Relaxed structures: MoN

Biaxial strain was applied to MoN in the (10-10) plane. Positive strain is tensile. The atoms and the rest of the lattice relaxed, so that the only stress is the imposed one.

MoN (P63/mmc), -0.8% biaxial strain in the (10-10) plane, relaxed in PBEsol (VASP):
{"group": "Cmcm", "cell": {"a": 2.807, "b": 4.93, "c": 5.606}, "sites": [["Mo", "4a", 0, 0, 0], ["N", "4c", 0, 0.3315, 0.25]]}

MoN (P63/mmc), -1.6% biaxial strain in the (10-10) plane, relaxed in PBEsol (VASP):
{"group": "Cmcm", "cell": {"a": 2.784, "b": 4.961, "c": 5.56}, "sites": [["Mo", "4a", 0, 0, 0], ["N", "4c", 0, 0.3297, 0.25]]}

MoN (P63/mmc), -2.4% biaxial strain in the (10-10) plane, relaxed in PBEsol (VASP):
{"group": "Cmcm", "cell": {"a": 2.761, "b": 4.994, "c": 5.515}, "sites": [["Mo", "4a", 0, 0, 0], ["N", "4c", 0, 0.3278, 0.25]]}

MoN (P63/mmc), -2.4% biaxial strain in the (10-10) plane, other dimensions held, relaxed in PBEsol (VASP):
{"group": "Cmcm", "cell": {"a": 2.761, "b": 4.901, "c": 5.515}, "sites": [["Mo", "4a", 0, 0, 0], ["N", "4c", 0, 0.33, 0.25]]}
